Relaxed structures: Cu2HgSnS4

The amount of Al in Cu2HgSnS4 was varied, by putting it in place of one Cu atom in cells of 40 and 16 atoms. In each cell the atoms and the lattice relaxed.

Cu2HgSnS4 (I-42m), relaxed in r2SCAN+rVV10 (our DFT code):
{"group": "I-42m", "cell": {"a": 5.562, "c": 10.876}, "sites": [["Cu", "4d", 0, 0.5, 0.25], ["Hg", "2a", 0, 0, 0], ["S", "8i", 0.2403, 0.2403, 0.6415], ["Sn", "2b", 0, 0, 0.5]]}

Al substituting for Cu in Cu2HgSnS4 (I-42m), 10% Al, relaxed in r2SCAN (our DFT code):
{"group": "I-4", "cell": {"a": 12.547, "c": 11.069}, "sites": [["Al", "2b", 0, 0, 0.5], ["Cu", "2a", 0, 0, 0], ["Cu", "8g", 0.0966, 0.3022, 0.0014], ["Cu", "8g", 0.103, 0.2976, 0.5048], ["Hg", "2c", 0, 0.5, 0.25], ["Hg", "8g", 0.0954, 0.7887, 0.7573], ["S", "8g", 0.047, 0.6438, 0.6069], ["S", "8g", 0.0483, 0.1477, 0.3918], ["S", "8g", 0.0534, 0.1494, 0.8959], ["S", "8g", 0.0548, 0.6522, 0.1073], ["S", "8g", 0.2439, 0.7476, 0.3919], ["Sn", "2d", 0, 0.5, 0.75], ["Sn", "8g", 0.1036, 0.8, 0.2454]]}

Al substituting for Cu in Cu2HgSnS4 (I-42m), 10% Al, relaxed in PBEsol (our DFT code):
{"group": "I-4", "cell": {"a": 12.413, "c": 11.038}, "sites": [["Al", "2b", 0, 0, 0.5], ["Cu", "2a", 0, 0, 0], ["Cu", "8g", 0.0969, 0.3022, 0.0014], ["Cu", "8g", 0.1026, 0.2977, 0.505], ["Hg", "2c", 0, 0.5, 0.25], ["Hg", "8g", 0.095, 0.7906, 0.7554], ["S", "8g", 0.0479, 0.6454, 0.6053], ["S", "8g", 0.0498, 0.1497, 0.3922], ["S", "8g", 0.0518, 0.15, 0.8976], ["S", "8g", 0.0541, 0.6505, 0.1056], ["S", "8g", 0.2464, 0.7469, 0.3933], ["Sn", "2d", 0, 0.5, 0.75], ["Sn", "8g", 0.1047, 0.7995, 0.245]]}

Al substituting for Cu in Cu2HgSnS4 (I-42m), 10% Al, relaxed in r2SCAN+rVV10 (our DFT code):
{"group": "I-4", "cell": {"a": 12.487, "c": 11.017}, "sites": [["Al", "2b", 0, 0, 0.5], ["Cu", "2a", 0, 0, 0], ["Cu", "8g", 0.0963, 0.3026, 0.0013], ["Cu", "8g", 0.1029, 0.2967, 0.5045], ["Hg", "2c", 0, 0.5, 0.25], ["Hg", "8g", 0.0957, 0.7884, 0.7574], ["S", "8g", 0.0468, 0.6441, 0.6063], ["S", "8g", 0.0489, 0.1478, 0.3914], ["S", "8g", 0.0531, 0.1496, 0.8963], ["S", "8g", 0.0551, 0.6519, 0.1069], ["S", "8g", 0.2437, 0.7473, 0.3922], ["Sn", "2d", 0, 0.5, 0.75], ["Sn", "8g", 0.1035, 0.8001, 0.2451]]}

Al substituting for Cu in Cu2HgSnS4 (I-42m), 10% Al, relaxed in HSE06 (our DFT code):
{"group": "I-4", "cell": {"a": 12.652, "c": 11.015}, "sites": [["Al", "2b", 0, 0, 0.5], ["Cu", "2a", 0, 0, 0], ["Cu", "8g", 0.0964, 0.3014, 0.0013], ["Cu", "8g", 0.103, 0.2983, 0.5048], ["Hg", "2c", 0, 0.5, 0.25], ["Hg", "8g", 0.0958, 0.7895, 0.7568], ["S", "8g", 0.0465, 0.1461, 0.3898], ["S", "8g", 0.0469, 0.6426, 0.6108], ["S", "8g", 0.054, 0.149, 0.8913], ["S", "8g", 0.0546, 0.6531, 0.1115], ["S", "8g", 0.2439, 0.7481, 0.3885], ["Sn", "2d", 0, 0.5, 0.75], ["Sn", "8g", 0.1038, 0.8, 0.2461]]}

Al substituting for Cu in Cu2HgSnS4 (I-42m), 10% Al, relaxed in LDA (CP2K):
{"group": "I-4", "cell": {"a": 12.298, "c": 10.965}, "sites": [["Al", "2b", 0, 0, 0.5], ["Cu", "2a", 0, 0, 0], ["Cu", "8g", 0.0969, 0.3023, 0.0013], ["Cu", "8g", 0.1027, 0.2979, 0.5061], ["Hg", "2c", 0, 0.5, 0.25], ["Hg", "8g", 0.0954, 0.7926, 0.7546], ["S", "8g", 0.0479, 0.6449, 0.6063], ["S", "8g", 0.0496, 0.1504, 0.3931], ["S", "8g", 0.0524, 0.15, 0.8973], ["S", "8g", 0.0544, 0.6506, 0.1052], ["S", "8g", 0.2459, 0.7467, 0.3926], ["Sn", "2d", 0, 0.5, 0.75], ["Sn", "8g", 0.1045, 0.7992, 0.2446]]}

Al substituting for Cu in Cu2HgSnS4 (I-42m), 25% Al, relaxed in r2SCAN (our DFT code):
16
Lattice="-2.795 2.7908 5.7768 2.795 -2.7908 5.7768 5.5755 5.5671 0" pbc="T T T"
S 4.12 4.157 1.649
S 1.342 1.302 1.741
Al 2.791 -0.004 2.926
Cu -0.004 2.787 3.015
S 4.127 1.449 4.091
S 7.032 4.111 4.091
S 1.396 4.217 4.079
S 4.172 6.924 4.079
Sn 0.029 0.046 5.766
Hg 2.762 3.018 5.787
Sn -0.036 5.528 5.766
Hg 2.806 8.124 5.787
S 4.243 4.193 7.426
S 1.446 1.482 7.518
Cu 2.784 5.571 8.515
Cu 5.579 2.78 8.64

Al substituting for Cu in Cu2HgSnS4 (I-42m), 25% Al, relaxed in PBEsol (our DFT code):
16
Lattice="-2.772 2.7677 5.7256 2.772 -2.7677 5.7256 5.5316 5.5231 0" pbc="T T T"
S 1.321 1.317 1.719
S 4.112 4.142 1.651
Al 2.769 -0.003 2.901
Cu -0.003 2.765 2.976
S 1.405 4.165 4.023
S 4.121 6.888 4.023
S 4.111 1.453 4.061
S 6.958 4.064 4.061
Sn -0.006 0.042 5.713
Hg 2.731 2.955 5.739
Sn 0 5.487 5.713
Hg 2.795 8.098 5.739
S 1.445 1.445 7.445
S 4.186 4.143 7.377
Cu 2.763 5.526 8.457
Cu 5.535 2.758 8.559

Al substituting for Cu in Cu2HgSnS4 (I-42m), 25% Al, relaxed in r2SCAN+rVV10 (our DFT code):
16
Lattice="-2.7741 2.7738 5.7704 2.7741 -2.7738 5.7704 5.5299 5.5295 0" pbc="T T T"
S 4.072 4.117 1.643
S 1.312 1.284 1.745
Al 2.77 -0.005 2.927
Cu -0.005 2.769 3.006
S 4.095 1.454 4.086
S 6.974 4.066 4.086
S 1.38 4.197 4.076
S 4.14 6.871 4.076
Sn 0.051 0.054 5.758
Hg 2.745 3.013 5.781
Hg 2.776 8.055 5.781
S 4.223 4.177 7.413
S 1.453 1.481 7.515
Cu 2.76 5.534 8.507
Cu 5.534 2.76 8.627
Sn 2.714 2.711 11.528

Al substituting for Cu in Cu2HgSnS4 (I-42m), 25% Al, relaxed in HSE06 (our DFT code):
16
Lattice="-2.8308 2.8333 5.6779 2.8308 -2.8333 5.6779 5.6571 5.6619 0" pbc="T T T"
S 4.195 4.24 1.58
S 1.397 1.314 1.679
Al 2.83 -0.001 2.871
Cu -0.001 2.832 2.992
S 1.496 -1.446 4.044
S 4.163 1.444 4.044
S 1.406 4.298 4.055
S 4.248 7.028 4.055
Sn 0.011 0.03 5.678
Hg 2.799 3.021 5.679
Sn -0.013 5.635 5.678
Hg 2.856 8.306 5.679
S 4.291 4.253 7.258
S 1.432 1.517 7.356
Cu 2.827 5.663 8.346
Cu 5.658 2.83 8.495

Al substituting for Cu in Cu2HgSnS4 (I-42m), 25% Al, relaxed in LDA (CP2K):
16
Lattice="-2.7423 2.7449 5.6949 2.7423 -2.7449 5.6949 5.4709 5.4761 0" pbc="T T T"
S 4.06 4.107 1.631
S 1.304 1.314 1.72
Al 2.739 -0.003 2.884
Cu -0.003 2.742 2.973
S 4.073 1.446 4.025
S 6.876 4.023 4.025
S 1.387 4.139 4.019
S 4.077 6.82 4.019
Sn 0.002 0.036 5.683
Hg 2.702 2.898 5.708
Sn -0.009 5.447 5.683
Hg 2.762 8.061 5.708
S 4.146 4.107 7.326
S 1.431 1.424 7.415
Cu 2.732 5.48 8.398
Cu 5.474 2.735 8.514
